Relaxed structures: WMoSSe3

In WMoSSe3, one S atom in 4 was replaced by F, Cl or As. All runs used one cell of 24 atoms, in which the atoms and the lattice relaxed.

WMoSSe3 (R3m), relaxed in r2SCAN+D3(BJ):
{"group": "R3m", "cell": {"a": 3.268, "c": 38.519}, "sites": [["Mo", "3a", 0, 0, 0.8362], ["S", "3a", 0, 0, 0.2086], ["Se", "3a", 0, 0, 0.1259], ["Se", "3a", 0, 0, 0.622], ["Se", "3a", 0, 0, 0.7089], ["W", "3a", 0, 0, 0.3321]]}

WMoSSe3 (R3m), relaxed in rVV10:
{"group": "R3m", "cell": {"a": 3.322, "c": 38.742}, "sites": [["Mo", "3a", 0, 0, 0.8363], ["S", "3a", 0, 0, 0.2091], ["Se", "3a", 0, 0, 0.1254], ["Se", "3a", 0, 0, 0.6213], ["Se", "3a", 0, 0, 0.7094], ["W", "3a", 0, 0, 0.3321]]}

F substituting for S in WMoSSe3 (R3m), 1 in 4, spin-polarized, relaxed in r2SCAN+D3(BJ):
{"group": "R3m", "cell": {"a": 6.529, "c": 38.346}, "sites": [["F", "3a", 0, 0, 0.7983], ["Mo", "3a", 0, 0, 0.1631], ["Mo", "9b", 0.0057, 0.5029, 0.1629], ["S", "9b", 0.0001, 0.5001, 0.7905], ["Se", "3a", 0, 0, 0.2912], ["Se", "3a", 0, 0, 0.3785], ["Se", "3a", 0, 0, 0.8729], ["Se", "9b", 0.0009, 0.5005, 0.3785], ["Se", "9b", 0.1668, 0.3337, 0.6244], ["Se", "9b", 0.1685, 0.3369, 0.2066], ["W", "3a", 0, 0, 0.668], ["W", "9b", 0.0003, 0.5001, 0.6682]]}

F substituting for S in WMoSSe3 (R3m), 1 in 4, spin-polarized, relaxed in rVV10 (doubtful):
{"group": "R3m", "cell": {"a": 6.629, "c": 38.581}, "sites": [["F", "3a", 0, 0, 0.7963], ["Mo", "3a", 0, 0, 0.1631], ["Mo", "9b", 0.0041, 0.502, 0.1629], ["S", "9b", 0.0004, 0.5002, 0.7901], ["Se", "3a", 0, 0, 0.2906], ["Se", "3a", 0, 0, 0.3791], ["Se", "3a", 0, 0, 0.8733], ["Se", "9b", 0.0009, 0.5004, 0.3792], ["Se", "9b", 0.1668, 0.3337, 0.6239], ["Se", "9b", 0.1687, 0.3373, 0.2073], ["W", "3a", 0, 0, 0.668], ["W", "9b", 0.0004, 0.5002, 0.6682]]}

Cl substituting for S in WMoSSe3 (R3m), 1 in 4, relaxed in r2SCAN+D3(BJ):
{"group": "R3m", "cell": {"a": 6.564, "c": 38.535}, "sites": [["Cl", "3a", 0, 0, 0.2105], ["Mo", "3a", 0, 0, 0.8357], ["Mo", "9b", 0.1723, 0.3446, 0.1692], ["S", "9b", 0.167, 0.3339, 0.5414], ["Se", "3a", 0, 0, 0.1271], ["Se", "3a", 0, 0, 0.6221], ["Se", "3a", 0, 0, 0.7088], ["Se", "9b", 0, 0.5, 0.6223], ["Se", "9b", 0.0003, 0.5002, 0.7089], ["Se", "9b", 0.0013, 0.5006, 0.1254], ["W", "3a", 0, 0, 0.3323], ["W", "9b", 0, 0.5, 0.3322]]}

Cl substituting for S in WMoSSe3 (R3m), 1 in 4, relaxed in rVV10:
{"group": "R3m", "cell": {"a": 6.669, "c": 38.759}, "sites": [["Cl", "3a", 0, 0, 0.2111], ["Mo", "3a", 0, 0, 0.8358], ["Mo", "9b", 0.1726, 0.3451, 0.1694], ["S", "9b", 0.1669, 0.3338, 0.5419], ["Se", "3a", 0, 0, 0.1266], ["Se", "3a", 0, 0, 0.6215], ["Se", "3a", 0, 0, 0.7094], ["Se", "9b", 0, 0.5, 0.6216], ["Se", "9b", 0.0004, 0.5002, 0.7094], ["Se", "9b", 0.001, 0.5005, 0.1249], ["W", "3a", 0, 0, 0.3323], ["W", "9b", 0, 0.5, 0.3322]]}

As substituting for S in WMoSSe3 (R3m), 1 in 4, relaxed in r2SCAN+D3(BJ):
{"group": "R3m", "cell": {"a": 6.576, "c": 37.912}, "sites": [["As", "3a", 0, 0, 0.2131], ["Mo", "3a", 0, 0, 0.837], ["Mo", "9b", 0.1684, 0.3369, 0.1701], ["S", "9b", 0.0002, 0.5001, 0.2092], ["Se", "3a", 0, 0, 0.1269], ["Se", "3a", 0, 0, 0.6207], ["Se", "3a", 0, 0, 0.7085], ["Se", "9b", 0.0003, 0.5001, 0.7086], ["Se", "9b", 0.1671, 0.3343, 0.9541], ["Se", "9b", 0.168, 0.336, 0.4591], ["W", "3a", 0, 0, 0.3313], ["W", "9b", 0.1667, 0.3335, 0.6646]]}

As substituting for S in WMoSSe3 (R3m), 1 in 4, relaxed in rVV10:
{"group": "R3m", "cell": {"a": 6.686, "c": 38.26}, "sites": [["As", "3a", 0, 0, 0.2133], ["Mo", "3a", 0, 0, 0.8367], ["Mo", "9b", 0.1685, 0.337, 0.1698], ["S", "9b", 0.0002, 0.5001, 0.209], ["Se", "3a", 0, 0, 0.1262], ["Se", "3a", 0, 0, 0.6206], ["Se", "3a", 0, 0, 0.7093], ["Se", "9b", 0.0003, 0.5001, 0.7094], ["Se", "9b", 0.1671, 0.3341, 0.954], ["Se", "9b", 0.168, 0.336, 0.4583], ["W", "3a", 0, 0, 0.3318], ["W", "9b", 0.1667, 0.3334, 0.665]]}
